Tetragonal BaPt2Zn2 from first principles

The starting structure is a calculated one from the Open Quantum Materials Database.

The DFT code relaxed the cell in r2SCAN, with the DFT code's soft PAW datasets, plane waves to 500 eV, Gaussian smearing of 0.1 eV. A copy was also relaxed with the hybrid HSE06.

Computing times, on virtual CPUs of a shared Intel Xeon server
Method | k-points | One run
r2SCAN | 9×9×9 | 79 s on 1 CPU
r2SCAN+SOC | 9×9×9 | 2 min on 2 CPUs
HSE06 | 7×7×7 | 87 s on 4 CPUs
HSE12 | 7×7×7 | 67 s on 4 CPUs
One run is the wall time to compute the 5-atom cell from scratch, at fixed geometry with those k-points, plus any analysis of its bands, orbitals and charges, which differs between methods.

The plasma energy is the unscreened one, from the bands' slopes on the Fermi surface, which was sampled on a fine grid of its own, and not on the k-mesh. It is not the plasmon's energy, which is shifted by transitions between bands. Among metals that have been measured, Drude fits to optical data mostly come within 10% of such values for simple and noble metals. They are up to about 40% lower for transition metals and their compounds, and lower still for strongly correlated ones. The mean over directions is a root mean square. Spin-orbit coupling can matter with Pt: in tests on metals with 5d elements, it lowered the plasma energy by 5% typically and 17% at most. The resistivity is only the part that phonons cause in a perfect, ordered crystal, by the Boltzmann equation with harmonic phonons and no thermal expansion. In tests, half of 74 compounds measured 1.1 to 2 times r2SCAN's value, or 1.2 to 2.1 times PBEsol's, in part from their defects. A quarter measured more, carbides often several times as much, and a few about a third less than was computed. Spin-orbit coupling is left out, and can matter with Pt: in tests with Ta, W, Re, Ir and Pt, leaving it out put the resistivity 4 to 36% low. The mean over directions is the inverse of the mean conductivity, and is near a polycrystal's value. HSE06 tends to make a metal's bands too wide and its moments too large, so a GGA is often nearer to measurement.

Property | Method and value
Formation energy (eV/atom) | r2SCAN gives −0.705, HSE06 gives −0.710
Volume per atom (Å³) | r2SCAN gives 20.90, HSE06 gives 21.22
Resistivity from phonons at 300 K (mean over directions), in μΩ cm | r2SCAN gives 17.2
Drude plasma energy (mean over directions), in eV | r2SCAN gives 4.32

It has no band gap in r2SCAN. It has none in HSE06 or HSE12 either.

At 0 K, r2SCAN finds no imaginary vibration in a supercell of 135 atoms.

The crystal is tetragonal (I4/mmm). Its primitive cell in POSCAR format:
BaPt2Zn2
1.0
0 -4.3673 0
-4.3673 0 0
2.1837 -2.1837 -5.4798
Zn Ba Pt
2 1 2
Direct
0.75 0.75 0.5
0.25 0.25 0.5
0 0 0
0.3762 0.6238 0.2477
0.6238 0.3762 0.7523